Relaxed structures: Mg2Ir5GaB2

In Mg2Ir5GaB2, one Ir atom in 20 (4-fold site) was replaced by Co or Au. All runs used one cell of 40 atoms, in which the atoms and the lattice relaxed.

Co substituting for Ir (4-fold site) in Mg2Ir5GaB2 (P4/mbm), 1 in 20, relaxed in r2SCAN:
{"group": "Cmmm", "cell": {"a": 13.223, "b": 13.285, "c": 5.836}, "sites": [["B", "8n", 0, 0.1255, 0.2501], ["B", "8o", 0.1216, 0.5, 0.2461], ["Co", "2b", 0, 0.5, 0], ["Ga", "8m", 0.25, 0.25, 0.2493], ["Ir", "2a", 0, 0, 0], ["Ir", "2c", 0, 0.5, 0.5], ["Ir", "2d", 0, 0, 0.5], ["Ir", "8p", 0.1074, 0.1785, 0], ["Ir", "8p", 0.1725, 0.3933, 0], ["Ir", "8q", 0.1074, 0.1781, 0.5], ["Ir", "8q", 0.1767, 0.393, 0.5], ["Mg", "8n", 0, 0.3249, 0.2489], ["Mg", "8o", 0.178, 0, 0.2496]]}

Co substituting for Ir (4-fold site) in Mg2Ir5GaB2 (P4/mbm), 1 in 20, relaxed in PBEsol:
{"group": "Cmmm", "cell": {"a": 13.198, "b": 13.249, "c": 5.817}, "sites": [["B", "8n", 0, 0.1256, 0.2502], ["B", "8o", 0.1216, 0.5, 0.2458], ["Co", "2b", 0, 0.5, 0], ["Ga", "8m", 0.25, 0.25, 0.2496], ["Ir", "2a", 0, 0, 0], ["Ir", "2c", 0, 0.5, 0.5], ["Ir", "2d", 0, 0, 0.5], ["Ir", "8p", 0.1076, 0.1783, 0], ["Ir", "8p", 0.1726, 0.393, 0], ["Ir", "8q", 0.1076, 0.1779, 0.5], ["Ir", "8q", 0.1765, 0.3929, 0.5], ["Mg", "8n", 0, 0.3249, 0.2488], ["Mg", "8o", 0.178, 0, 0.2496]]}

Au substituting for Ir (4-fold site) in Mg2Ir5GaB2 (P4/mbm), 1 in 20, relaxed in r2SCAN:
{"group": "Cmmm", "cell": {"a": 13.276, "b": 13.34, "c": 5.885}, "sites": [["Au", "2b", 0, 0.5, 0], ["B", "8n", 0, 0.125, 0.2502], ["B", "8o", 0.1345, 0.5, 0.2571], ["Ga", "8m", 0.25, 0.25, 0.2485], ["Ir", "2a", 0, 0, 0], ["Ir", "2c", 0, 0.5, 0.5], ["Ir", "2d", 0, 0, 0.5], ["Ir", "8p", 0.1067, 0.1786, 0], ["Ir", "8p", 0.1767, 0.3933, 0], ["Ir", "8q", 0.1071, 0.1782, 0.5], ["Ir", "8q", 0.1775, 0.392, 0.5], ["Mg", "8n", 0, 0.3205, 0.2543], ["Mg", "8o", 0.1744, 0, 0.25]]}

Au substituting for Ir (4-fold site) in Mg2Ir5GaB2 (P4/mbm), 1 in 20, relaxed in PBEsol:
{"group": "Cmmm", "cell": {"a": 13.244, "b": 13.31, "c": 5.863}, "sites": [["Au", "2b", 0, 0.5, 0], ["B", "8n", 0, 0.125, 0.2501], ["B", "8o", 0.1337, 0.5, 0.2568], ["Ga", "8m", 0.25, 0.25, 0.2485], ["Ir", "2a", 0, 0, 0], ["Ir", "2c", 0, 0.5, 0.5], ["Ir", "2d", 0, 0, 0.5], ["Ir", "8p", 0.107, 0.1783, 0], ["Ir", "8p", 0.1766, 0.393, 0], ["Ir", "8q", 0.1074, 0.1778, 0.5], ["Ir", "8q", 0.1774, 0.3918, 0.5], ["Mg", "8n", 0, 0.3206, 0.254], ["Mg", "8o", 0.1747, 0, 0.2499]]}
